Relaxed structures: NbFeSb

Films of NbFeSb with (110) faces were cut to different thicknesses. Each has the bulk's composition, and bare surfaces. Indices refer to the conventional cell of the ordered crystal (F-43m). The in-plane lattice was held at the bulk's, and all atoms relaxed.

The (110) surface of NbFeSb (F-43m), 4.2 Å film, relaxed in PBE (VASP) (doubtful):
6
Lattice="5.9537 0 0 0 4.2099 0 0 0 15.1066" pbc="T T F"
Sb 0.038 2.105 6.241
Fe 4.469 0 6.696
Nb 2.935 2.105 6.715
Nb 5.911 0 8.392
Fe 1.493 2.105 8.41
Sb 3.015 0 8.865

The (110) surface of NbFeSb (F-43m), 6.3 Å film, relaxed in PBE (VASP) (doubtful):
9
Lattice="5.9537 0 0 0 4.2099 0 0 0 17.2131" pbc="T T F"
Sb 0.074 2.105 6.354
Nb 2.994 2.105 6.611
Fe 4.437 0 6.653
Sb 2.892 0 8.607
Nb 5.856 0 8.607
Fe 1.546 2.105 8.607
Fe 4.437 0 10.56
Nb 2.994 2.105 10.602
Sb 0.074 2.105 10.86

The (110) surface of NbFeSb (F-43m), 8.4 Å film, relaxed in PBE (VASP) (doubtful):
12
Lattice="5.9537 0 0 0 4.2099 0 0 0 19.3197" pbc="T T F"
Sb 0.075 2.105 6.3
Nb 2.999 2.105 6.64
Fe 4.421 0 6.682
Nb 5.918 0 8.495
Fe 1.511 2.105 8.541
Sb 2.938 0 8.715
Sb 5.915 2.105 10.605
Fe 4.487 0 10.779
Nb 2.941 2.105 10.824
Fe 1.444 2.105 12.638
Nb 0.022 0 12.68
Sb 3.052 0 13.02

The (110) surface of NbFeSb (F-43m), 10.5 Å film, relaxed in PBE (VASP) (doubtful):
15
Lattice="5.9537 0 0 0 4.2099 0 0 0 21.4262" pbc="T T F"
Sb 0.081 2.105 6.317
Nb 2.991 2.105 6.629
Fe 4.432 0 6.661
Nb 5.896 0 8.533
Fe 1.521 2.105 8.568
Sb 2.928 0 8.662
Fe 4.453 0 10.713
Sb 0.018 2.105 10.713
Nb 2.995 2.105 10.713
Sb 2.928 0 12.765
Nb 5.896 0 12.893
Fe 1.521 2.105 12.858
Fe 4.432 0 14.765
Nb 2.991 2.105 14.797
Sb 0.081 2.105 15.109
